Crystal record: CuPo (F-43m)

CuPo was derived from ZnPo (F-43m) by replacing Zn by Cu.

Method
We optimised the atoms and lattice with plane-wave r2SCAN in our DFT code, keeping the symmetry. For comparison we relaxed it with the hybrid HSE06 (our DFT code), PBEsol (our DFT code) and r2SCAN+SOC (our DFT code).

Computing times, on virtual CPUs of a shared AMD EPYC server
Method | k-points | One run
r2SCAN (our DFT code) | 10×10×10 | 32 s on 1 CPU
r2SCAN (VASP) | 10×10×10 | not given
PBEsol (our DFT code) | 10×10×10 | 22 s on 1 CPU
TASK (VASP) | 10×10×10 | not given
r2SCAN+SOC (our DFT code) | 10×10×10 | 43 s on 1 CPU
HSE06 (our DFT code) | 10×10×10 | 33 s on 8 CPUs
RPA@r2SCAN (VASP) | n/a | not given
One run is the wall time to compute the 2-atom cell from scratch, at fixed geometry with those k-points, plus any analysis of its bands, orbitals and charges, which differs between methods. The RPA's time for a cell covers about twenty starts of its program, on the primitive cell and several k-meshes, which count as one run.

Spin-orbit coupling splits the 6p bands of Po by 2 eV or more, so the gaps, masses and densities of states of a method without it are rough. HSE06 tends to make a metal's bands too wide and its moments too large, so a GGA is often nearer to measurement. The density of states is a broadened average over interpolated bands, and can be 20% or more from the value at the Fermi level itself.

Structure
The crystal is cubic (F-43m). Its primitive cell in fractional coordinates:
a, b, c = 4.273, 4.273, 4.273 Å; α, β, γ = 60°, 60°, 60°
Cu 0.25 0.25 0.25
Po 0 0 0

Properties
Formation energy (eV/atom): r2SCAN gives 0.159, HSE06 gives 0.129, PBEsol gives 0.245, r2SCAN+SOC gives 0.198
Volume per atom (Å³): r2SCAN gives 27.59, HSE06 gives 27.86, PBEsol gives 26.87, r2SCAN+SOC gives 28.08
Bulk modulus (GPa): PBEsol gives 57
Density of states at E_F (states/eV per atom): r2SCAN gives 0.73, HSE06 gives 0.65, PBEsol gives 0.71, r2SCAN+SOC gives 0.57
Shear modulus (GPa): PBEsol gives 4
Debye temperature from elasticity (K): PBEsol gives 74
Highest phonon at Γ (cm⁻¹): r2SCAN gives 164, HSE06 gives 156, PBEsol gives 171

It has no band gap in r2SCAN, and the states at the Fermi level are mainly Po p and Cu d. It has none in HSE06 either. The machine-learned potential PET-MAD-S 1.6 disagrees on the Debye temperature from elasticity, giving 126 K.

Stability
At 0 K, r2SCAN finds no imaginary vibration at the zone centre, though HSE06 finds almost no stiffness against one strain. In r2SCAN it is unstable against its elements. The RPA's numerical error is about 5 meV per atom in a crystal with a clear gap and 15 in one without, or at times three times that, so it doesn't resolve smaller differences. In RPA@r2SCAN (VASP), at the r2SCAN geometry, this crystal's formation energy from the elements is 0.142 eV/atom.